CrNbN2 (Imma)

This crystal was built from CrNbN2 (P4/mmm; itself made from NbN by substitution) by rearranging the Cr and Nb atoms into a pattern of space group Imma.

Method
PBEsol: plane-wave DFT (our DFT code), gave the structure
PET-OMat-S: machine-learned potential, relaxed for itself

Computing times, on virtual CPUs of a shared Intel Xeon (Granite Rapids) server
Method | k-points | One run
PBEsol (our DFT code) | 7×7×7 | 5.4 min on 2 CPUs
HSE06 (our DFT code) | 4×4×4 | 2.6 min on 8 CPUs
PET-OMat-S | n/a | under 1 s on 1 CPU
One run is the wall time to compute the 16-atom cell from scratch, at fixed geometry with those k-points, plus any analysis of its bands, orbitals and charges, which differs between methods.

A machine-learned potential finds that this structure, once disturbed, distorts and gains at least 21 meV per atom. Bulk CrNbN2 (Imma order) was computed with parallel spins. At its relaxed geometry under PBEsol, the lower of two antiparallel starts ends about 35 meV per magnetic atom higher, and no other order was tried.

Structure
data_CrNbN2
_symmetry_space_group_name_H-M 'Imma'
_symmetry_Int_Tables_number 74
_cell_length_a 6.047
_cell_length_b 8.529
_cell_length_c 5.942
_cell_angle_alpha 90
_cell_angle_beta 90
_cell_angle_gamma 90
loop_
_atom_site_label
_atom_site_fract_x
_atom_site_fract_y
_atom_site_fract_z
N1 0 0.75 0.015
N2 0.25 0.008 0.75
N3 0 0.25 0.5165
Cr1 0 0 0
Cr2 0.25 0.25 0.75
Nb1 0.25 0.25 0.25
Nb2 0 0 0.5

Properties
Property | PBEsol | PET-OMat-S
Formation energy (eV/atom) | −0.825 | −0.667
Spin moment per atom (μB) | 0.56 | n/a
Volume per atom (Å³) | 9.58 | 10.00
Bulk modulus (GPa) | 298 | 262

It has no band gap in PBEsol, and the states at the Fermi level are mainly Cr d and Nb d. Local-orbital PBEsol in the program SIESTA disagrees on the formation energy, giving −1.101 eV/atom.

Stability
At 0 K, PET-OMat-S finds it unstable, with imaginary vibration at the zone centre (down to 224i cm⁻¹). In PBEsol another ordering, of space group P4/mmm, lies 10 meV/atom lower.